Relaxed structures: Sb4SeS5

In Sb4SeS5, one Se atom in 4 was replaced by P or As. All runs used one cell of 40 atoms, in which the atoms and the lattice relaxed.

P substituting for Se in Sb4SeS5 (P21/m), 1 in 4, relaxed in PBEsol:
40
Lattice="0 -7.6824 0 11.472 0 0.0094 0.0059 3.8412 10.832" pbc="T T T"
Sb 1.719 -0.96 0.296
Sb 1.715 -4.801 0.363
S 7.171 -4.801 0.633
S 7.195 -0.96 0.616
S 10.979 -0.96 1.425
S 11.003 -4.801 1.522
Sb 6.041 -6.722 1.89
Sb 6.041 -2.881 1.89
Se 2.553 -6.743 2.144
Se 2.553 -2.86 2.144
S 8.131 -2.881 3.363
S 8.131 0.96 3.363
Sb 0.266 -2.911 3.545
Sb 0.266 0.99 3.545
S 5.203 -4.801 4.038
S 5.198 -0.96 4.052
S 1.469 -4.801 4.806
S 1.448 -0.96 4.834
Sb 7.459 -4.801 5.094
Sb 7.475 -0.96 5.07
Sb 3.993 -2.88 5.787
Sb 3.993 0.96 5.787
S 10.018 -2.877 6.033
S 10.018 0.957 6.033
S 6.271 -2.889 6.814
S 6.271 0.969 6.814
Sb 11.256 -0.96 7.178
Sb 11.119 -4.801 7.371
S 3.359 -4.801 7.51
S 3.354 -0.96 7.511
Se 8.952 -0.96 8.655
P 8.925 2.881 8.728
Sb 5.492 2.881 8.934
Sb 5.455 -0.96 8.985
S 0.514 -2.879 9.405
S 0.514 0.959 9.405
S 4.332 -2.886 10.231
S 4.332 0.966 10.231
Sb 9.687 -2.955 10.394
Sb 9.687 1.035 10.394

As substituting for Se in Sb4SeS5 (P21/m), 1 in 4, relaxed in PBEsol:
40
Lattice="0 -7.6929 0 11.5057 0 0.0049 0.0012 3.8464 10.8379" pbc="T T T"
Sb 1.723 -0.962 0.303
Sb 1.729 -4.808 0.361
S 7.188 -4.808 0.629
S 7.204 -0.962 0.615
S 11.022 -0.962 1.434
S 11.051 -4.808 1.528
Sb 6.056 -6.731 1.887
Sb 6.056 -2.885 1.887
Se 2.564 -6.75 2.144
Se 2.564 -2.866 2.144
S 8.142 -2.883 3.367
S 8.142 0.96 3.367
Sb 0.279 -2.909 3.547
Sb 0.279 0.986 3.547
S 5.212 -4.808 4.036
S 5.211 -0.962 4.052
S 1.476 -4.808 4.81
S 1.458 -0.962 4.842
Sb 7.467 -4.808 5.092
Sb 7.484 -0.962 5.071
Sb 4.003 -2.882 5.78
Sb 4.003 0.959 5.78
S 10.067 -2.883 6.026
S 10.067 0.959 6.026
S 6.279 -2.896 6.814
S 6.279 0.973 6.814
Sb 11.292 -0.962 7.185
Sb 11.196 -4.808 7.34
S 3.353 -4.808 7.5
S 3.366 -0.962 7.505
Se 8.989 -0.962 8.672
As 8.864 2.885 8.681
Sb 5.468 2.885 8.938
Sb 5.462 -0.962 8.984
S 0.512 -2.886 9.42
S 0.512 0.963 9.42
S 4.331 -2.882 10.234
S 4.331 0.959 10.234
Sb 9.728 -2.93 10.419
Sb 9.728 1.007 10.419
